Relaxed structures: Ti3IrO

In Ti3IrO, one Ir atom in 8 was replaced by Fe, In or Sb. All runs used one cell of 40 atoms, in which the atoms and the lattice relaxed.

Ti3IrO (I4/mcm), relaxed in r2SCAN+rVV10:
{"group": "I4/mcm", "cell": {"a": 5.667, "c": 8.303}, "sites": [["Ir", "4b", 0, 0.5, 0.25], ["O", "4c", 0, 0, 0], ["Ti", "4a", 0, 0, 0.25], ["Ti", "8h", 0.1977, 0.3023, 0]]}

Ti3IrO (I4/mcm), relaxed in HSE06:
{"group": "I4/mcm", "cell": {"a": 5.67, "c": 8.251}, "sites": [["Ir", "4b", 0, 0.5, 0.25], ["O", "4c", 0, 0, 0], ["Ti", "4a", 0, 0, 0.25], ["Ti", "8h", 0.1979, 0.3021, 0]]}

Fe substituting for Ir in Ti3IrO (I4/mcm), 1 in 8, relaxed in r2SCAN:
{"group": "I-4m2", "cell": {"a": 8.015, "c": 16.636}, "sites": [["Fe", "2b", 0, 0, 0.5], ["Ir", "2a", 0, 0, 0], ["Ir", "2c", 0, 0.5, 0.25], ["Ir", "2d", 0, 0.5, 0.75], ["Ir", "4e", 0, 0, 0.248], ["Ir", "4f", 0, 0.5, 0.5008], ["O", "16j", 0.2496, 0.2499, 0.3754], ["Ti", "8g", 0.2353, 0.2353, 0.5], ["Ti", "8h", 0.2456, 0.2544, 0.25], ["Ti", "8i", 0, 0.1922, 0.3757], ["Ti", "8i", 0, 0.1963, 0.8777], ["Ti", "8i", 0, 0.3039, 0.1223], ["Ti", "8i", 0, 0.3041, 0.6275]]}

Fe substituting for Ir in Ti3IrO (I4/mcm), 1 in 8, relaxed in PBEsol:
{"group": "I-4m2", "cell": {"a": 7.951, "c": 16.554}, "sites": [["Fe", "2b", 0, 0, 0.5], ["Ir", "2a", 0, 0, 0], ["Ir", "2c", 0, 0.5, 0.25], ["Ir", "2d", 0, 0.5, 0.75], ["Ir", "4e", 0, 0, 0.2487], ["Ir", "4f", 0, 0.5, 0.501], ["O", "16j", 0.2493, 0.2499, 0.3752], ["Ti", "8g", 0.2401, 0.2401, 0.5], ["Ti", "8h", 0.2457, 0.2543, 0.25], ["Ti", "8i", 0, 0.1931, 0.3773], ["Ti", "8i", 0, 0.1985, 0.8767], ["Ti", "8i", 0, 0.302, 0.6271], ["Ti", "8i", 0, 0.3022, 0.123]]}

Fe substituting for Ir in Ti3IrO (I4/mcm), 1 in 8, relaxed in r2SCAN+rVV10:
{"group": "I-4m2", "cell": {"a": 7.995, "c": 16.595}, "sites": [["Fe", "2b", 0, 0, 0.5], ["Ir", "2a", 0, 0, 0], ["Ir", "2c", 0, 0.5, 0.25], ["Ir", "2d", 0, 0.5, 0.75], ["Ir", "4e", 0, 0, 0.2479], ["Ir", "4f", 0, 0.5, 0.5008], ["O", "16j", 0.2497, 0.25, 0.3755], ["Ti", "8g", 0.2345, 0.2345, 0.5], ["Ti", "8h", 0.246, 0.254, 0.25], ["Ti", "8i", 0, 0.1929, 0.3753], ["Ti", "8i", 0, 0.1969, 0.878], ["Ti", "8i", 0, 0.3034, 0.1223], ["Ti", "8i", 0, 0.3035, 0.6275]]}

Fe substituting for Ir in Ti3IrO (I4/mcm), 1 in 8, relaxed in HSE06:
{"group": "I-4m2", "cell": {"a": 7.999, "c": 16.505}, "sites": [["Fe", "2b", 0, 0, 0.5], ["Ir", "2a", 0, 0, 0], ["Ir", "2c", 0, 0.5, 0.25], ["Ir", "2d", 0, 0.5, 0.75], ["Ir", "4e", 0, 0, 0.2474], ["Ir", "4f", 0, 0.5, 0.5004], ["O", "16j", 0.2494, 0.2499, 0.876], ["Ti", "8g", 0.2259, 0.2259, 0.5], ["Ti", "8h", 0.2473, 0.2527, 0.25], ["Ti", "8i", 0, 0.1959, 0.3717], ["Ti", "8i", 0, 0.1964, 0.8799], ["Ti", "8i", 0, 0.3031, 0.1212], ["Ti", "8i", 0, 0.3043, 0.6285]]}

In substituting for Ir in Ti3IrO (I4/mcm), 1 in 8, relaxed in r2SCAN:
{"group": "I-4m2", "cell": {"a": 8.053, "c": 16.758}, "sites": [["In", "2b", 0, 0, 0.5], ["Ir", "2a", 0, 0, 0], ["Ir", "2c", 0, 0.5, 0.25], ["Ir", "2d", 0, 0.5, 0.75], ["Ir", "4e", 0, 0, 0.2501], ["Ir", "4f", 0, 0.5, 0.5001], ["O", "16j", 0.2487, 0.2487, 0.1254], ["Ti", "8g", 0.2394, 0.2394, 0], ["Ti", "8h", 0.2404, 0.2596, 0.75], ["Ti", "8i", 0, 0.1976, 0.8747], ["Ti", "8i", 0, 0.2096, 0.3662], ["Ti", "8i", 0, 0.2987, 0.6224], ["Ti", "8i", 0, 0.3012, 0.1287]]}

In substituting for Ir in Ti3IrO (I4/mcm), 1 in 8, relaxed in PBEsol:
{"group": "I-4m2", "cell": {"a": 7.995, "c": 16.646}, "sites": [["In", "2b", 0, 0, 0.5], ["Ir", "2a", 0, 0, 0], ["Ir", "2c", 0, 0.5, 0.25], ["Ir", "2d", 0, 0.5, 0.75], ["Ir", "4e", 0, 0, 0.2511], ["Ir", "4f", 0, 0.5, 0.5002], ["O", "16j", 0.2488, 0.249, 0.8747], ["Ti", "8g", 0.2393, 0.2393, 0], ["Ti", "8h", 0.243, 0.257, 0.75], ["Ti", "8i", 0, 0.1999, 0.8742], ["Ti", "8i", 0, 0.2126, 0.3671], ["Ti", "8i", 0, 0.2973, 0.6232], ["Ti", "8i", 0, 0.2982, 0.1279]]}

In substituting for Ir in Ti3IrO (I4/mcm), 1 in 8, relaxed in r2SCAN+rVV10:
{"group": "I-4m2", "cell": {"a": 8.031, "c": 16.719}, "sites": [["In", "2b", 0, 0, 0.5], ["Ir", "2a", 0, 0, 0], ["Ir", "2c", 0, 0.5, 0.25], ["Ir", "2d", 0, 0.5, 0.75], ["Ir", "4e", 0, 0, 0.2501], ["Ir", "4f", 0, 0.5, 0.5], ["O", "16j", 0.2487, 0.2487, 0.1254], ["Ti", "8g", 0.2398, 0.2398, 0], ["Ti", "8h", 0.2408, 0.2592, 0.75], ["Ti", "8i", 0, 0.198, 0.8747], ["Ti", "8i", 0, 0.2099, 0.3665], ["Ti", "8i", 0, 0.2983, 0.6226], ["Ti", "8i", 0, 0.3007, 0.1286]]}

In substituting for Ir in Ti3IrO (I4/mcm), 1 in 8, relaxed in HSE06:
{"group": "I-4m2", "cell": {"a": 8.032, "c": 16.636}, "sites": [["In", "2b", 0, 0, 0.5], ["Ir", "2a", 0, 0, 0], ["Ir", "2c", 0, 0.5, 0.25], ["Ir", "2d", 0, 0.5, 0.75], ["Ir", "4e", 0, 0, 0.2497], ["Ir", "4f", 0, 0.5, 0.5001], ["O", "16j", 0.2476, 0.2481, 0.1258], ["Ti", "8g", 0.242, 0.242, 0], ["Ti", "8h", 0.2392, 0.2608, 0.75], ["Ti", "8i", 0, 0.1961, 0.8757], ["Ti", "8i", 0, 0.2096, 0.3661], ["Ti", "8i", 0, 0.2973, 0.6223], ["Ti", "8i", 0, 0.3019, 0.1292]]}

Sb substituting for Ir in Ti3IrO (I4/mcm), 1 in 8, relaxed in r2SCAN:
{"group": "I-4m2", "cell": {"a": 8.014, "c": 16.913}, "sites": [["Ir", "2a", 0, 0, 0], ["Ir", "2c", 0, 0.5, 0.25], ["Ir", "2d", 0, 0.5, 0.75], ["Ir", "4e", 0, 0, 0.2457], ["Ir", "4f", 0, 0.5, 0.5027], ["O", "16j", 0.2483, 0.2492, 0.8747], ["Sb", "2b", 0, 0, 0.5], ["Ti", "8g", 0.2444, 0.2444, 0], ["Ti", "8h", 0.2436, 0.2564, 0.25], ["Ti", "8i", 0, 0.1957, 0.8743], ["Ti", "8i", 0, 0.2044, 0.3704], ["Ti", "8i", 0, 0.3027, 0.6291], ["Ti", "8i", 0, 0.3039, 0.1242]]}

Sb substituting for Ir in Ti3IrO (I4/mcm), 1 in 8, relaxed in PBEsol:
{"group": "I-4m2", "cell": {"a": 7.963, "c": 16.763}, "sites": [["Ir", "2a", 0, 0, 0], ["Ir", "2c", 0, 0.5, 0.25], ["Ir", "2d", 0, 0.5, 0.75], ["Ir", "4e", 0, 0, 0.2478], ["Ir", "4f", 0, 0.5, 0.5024], ["O", "16j", 0.2484, 0.249, 0.8747], ["Sb", "2b", 0, 0, 0.5], ["Ti", "8g", 0.2428, 0.2428, 0], ["Ti", "8h", 0.2458, 0.2542, 0.25], ["Ti", "8i", 0, 0.1983, 0.8739], ["Ti", "8i", 0, 0.2081, 0.3706], ["Ti", "8i", 0, 0.3, 0.6282], ["Ti", "8i", 0, 0.3011, 0.1248]]}

Sb substituting for Ir in Ti3IrO (I4/mcm), 1 in 8, relaxed in r2SCAN+rVV10:
{"group": "I-4m2", "cell": {"a": 7.994, "c": 16.863}, "sites": [["Ir", "2a", 0, 0, 0], ["Ir", "2c", 0, 0.5, 0.25], ["Ir", "2d", 0, 0.5, 0.75], ["Ir", "4e", 0, 0, 0.2458], ["Ir", "4f", 0, 0.5, 0.5026], ["O", "16j", 0.2483, 0.2492, 0.8747], ["Sb", "2b", 0, 0, 0.5], ["Ti", "8g", 0.2447, 0.2447, 0], ["Ti", "8h", 0.2439, 0.2561, 0.25], ["Ti", "8i", 0, 0.1962, 0.8743], ["Ti", "8i", 0, 0.205, 0.3705], ["Ti", "8i", 0, 0.302, 0.629], ["Ti", "8i", 0, 0.3032, 0.1242]]}

Sb substituting for Ir in Ti3IrO (I4/mcm), 1 in 8, relaxed in HSE06:
{"group": "I-4m2", "cell": {"a": 7.988, "c": 16.807}, "sites": [["Ir", "2a", 0, 0, 0], ["Ir", "2c", 0, 0.5, 0.25], ["Ir", "2d", 0, 0.5, 0.75], ["Ir", "4e", 0, 0, 0.2432], ["Ir", "4f", 0, 0.5, 0.5031], ["O", "16j", 0.2476, 0.2495, 0.8744], ["Sb", "2b", 0, 0, 0.5], ["Ti", "8g", 0.2496, 0.2496, 0], ["Ti", "8h", 0.2385, 0.2615, 0.25], ["Ti", "8i", 0, 0.195, 0.8748], ["Ti", "8i", 0, 0.2026, 0.3714], ["Ti", "8i", 0, 0.3029, 0.6305], ["Ti", "8i", 0, 0.3031, 0.1223]]}
